Relaxed structures: CsCl

In CsCl, every Cs atom was replaced by Na, K or Rb. Each began in the structure of CsCl, and the atoms and the lattice relaxed within its symmetry.

CsCl (Fm-3m), relaxed in SCAN (GPAW):
{"group": "Fm-3m", "cell": {"a": 6.955}, "sites": [["Cl", "4b", 0, 0, 0.5], ["Cs", "4a", 0, 0, 0]]}

RbCl (Fm-3m), relaxed in PBE (CP2K):
{"group": "Fm-3m", "cell": {"a": 6.714}, "sites": [["Cl", "4b", 0, 0, 0.5], ["Rb", "4a", 0, 0, 0]]}

RbCl (Fm-3m), held on the lattice of CsCl, relaxed in r2SCAN (VASP):
{"group": "Fm-3m", "cell": {"a": 7.003}, "sites": [["Cl", "4b", 0, 0, 0.5], ["Rb", "4a", 0, 0, 0]]}

RbCl (Fm-3m), held on the lattice of CsCl, relaxed in PBEsol (Quantum ESPRESSO):
{"group": "Fm-3m", "cell": {"a": 6.894}, "sites": [["Cl", "4b", 0, 0, 0.5], ["Rb", "4a", 0, 0, 0]]}

RbCl (Fm-3m), held on the lattice of CsCl, relaxed in PBE (CP2K):
{"group": "Fm-3m", "cell": {"a": 7.112}, "sites": [["Cl", "4b", 0, 0, 0.5], ["Rb", "4a", 0, 0, 0]]}
